Crystal record: Ti6WIr5 (Cmmm)

The starting structure is a calculated one from the Alexandria database (agm006131693).

r2SCAN: meta-GGA DFT (our DFT code), gave the structure
HSE06: hybrid DFT (our DFT code), relaxed for itself
PBEsol: plane-wave DFT (our DFT code), relaxed for itself
SevenNet-l3i5: machine-learned potential, relaxed for itself

Computing times, on virtual CPUs of a shared AMD EPYC server
Method | k-points | One run
r2SCAN (our DFT code) | 8×8×5 | 1.7 min on 1 CPU
r2SCAN (VASP) | 8×8×5 | not given
PBEsol (our DFT code) | 8×8×5 | 55 s on 1 CPU
r2SCAN+SOC (our DFT code) | 8×8×5 | 73 s on 4 CPUs
HSE06 (our DFT code) | 8×8×5 | 56 s on 12 CPUs
SevenNet-l3i5 | n/a | under 1 s on 1 CPU
One run is the wall time to compute the 12-atom cell from scratch, at fixed geometry with those k-points, plus any analysis of its bands, orbitals and charges, which differs between methods.

HSE06 tends to make a metal's bands too wide and its moments too large, so a GGA is often nearer to measurement. The density of states is a broadened average over interpolated bands, and can be 20% or more from the value at the Fermi level itself.

Formation energy (eV/atom): r2SCAN gives −0.832, HSE06 gives −0.895, PBEsol gives −0.755, SevenNet-l3i5 gives −0.772
Volume per atom (Å³): r2SCAN gives 14.95, HSE06 gives 14.83, PBEsol gives 14.67, SevenNet-l3i5 gives 15.27
Bulk modulus (GPa): PBEsol gives 242, SevenNet-l3i5 gives 221
Density of states within 0.4 eV of E_F (states/eV per atom): r2SCAN gives 0.81, HSE06 gives 0.55, PBEsol gives 0.86
Shear modulus (GPa): PBEsol gives 80, SevenNet-l3i5 gives 28
Debye temperature from elasticity (K): PBEsol gives 333, SevenNet-l3i5 gives 202
Highest phonon at Γ (cm⁻¹): HSE06 gives 351, PBEsol gives 318, SevenNet-l3i5 gives 275

It has no band gap in r2SCAN, and the states at the Fermi level are mainly Ti d and Ir d. It has none in HSE06 either.

At 0 K, PBEsol finds no imaginary vibration at the zone centre, though SevenNet-l3i5 finds a vibration that is very soft or unstable.

data_Ti6WIr5
_symmetry_space_group_name_H-M 'Cmmm'
_symmetry_Int_Tables_number 65
_cell_length_a 4.302
_cell_length_b 12.915
_cell_length_c 6.456
_cell_angle_alpha 90
_cell_angle_beta 90
_cell_angle_gamma 90
loop_
_atom_site_label
_atom_site_fract_x
_atom_site_fract_y
_atom_site_fract_z
Ti1 0 0 0.2458
Ti2 0 0.3336 0.2474
W1 0 0.5 0
Ir1 0 0.5 0.5
Ir2 0 0.1691 0
Ir3 0 0.1665 0.5